Relaxed structures: W7Mo

Biaxial strain was applied to W7Mo in the (001) plane. Positive strain is tensile. Indices refer to the conventional cell of the ordered crystal (C2/m). On the cubic axes of the simpler crystal in which Mo and W aren't told apart, (001) is of the type {211}. The atoms and the rest of the lattice relaxed, so that the only stress is the imposed one.

W7Mo (C2/m), relaxed in PBE (VASP):
{"group": "C2/m", "cell": {"a": 5.511, "b": 18.016, "c": 2.756, "beta": 109.51}, "sites": [["Mo", "2c", 0, 0, 0.5], ["W", "2d", 0, 0.5, 0.5], ["W", "4h", 0, 0.25, 0.5], ["W", "8j", 0.2499, 0.3752, 0.0006]]}

W7Mo (C2/m), +0.5% biaxial strain in the (001) plane, relaxed in PBE (VASP):
{"group": "C2/m", "cell": {"a": 5.539, "b": 18.106, "c": 2.747, "beta": 109.67}, "sites": [["Mo", "2c", 0, 0, 0.5], ["W", "2d", 0, 0.5, 0.5], ["W", "4h", 0, 0.25, 0.5], ["W", "8j", 0.2499, 0.3751, 0.0006]]}

W7Mo (C2/m), +1% biaxial strain in the (001) plane, relaxed in PBE (VASP):
{"group": "C2/m", "cell": {"a": 5.567, "b": 18.196, "c": 2.739, "beta": 109.82}, "sites": [["Mo", "2c", 0, 0, 0.5], ["W", "2d", 0, 0.5, 0.5], ["W", "4h", 0, 0.25, 0.5], ["W", "8j", 0.2499, 0.3751, 0.0006]]}

W7Mo (C2/m), +1.5% biaxial strain in the (001) plane, relaxed in PBE (VASP):
{"group": "C2/m", "cell": {"a": 5.594, "b": 18.286, "c": 2.731, "beta": 109.98}, "sites": [["Mo", "2c", 0, 0, 0.5], ["W", "2d", 0, 0.5, 0.5], ["W", "4h", 0, 0.25, 0.5], ["W", "8j", 0.2499, 0.3751, 0.0006]]}

W7Mo (C2/m), +1.5% biaxial strain in the (001) plane, other dimensions held, relaxed in PBE (VASP):
{"group": "C2/m", "cell": {"a": 5.594, "b": 18.286, "c": 2.761, "beta": 109.78}, "sites": [["Mo", "2c", 0, 0, 0.5], ["W", "2d", 0, 0.5, 0.5], ["W", "4h", 0, 0.25, 0.5], ["W", "8j", 0.2498, 0.3751, 0.0005]]}
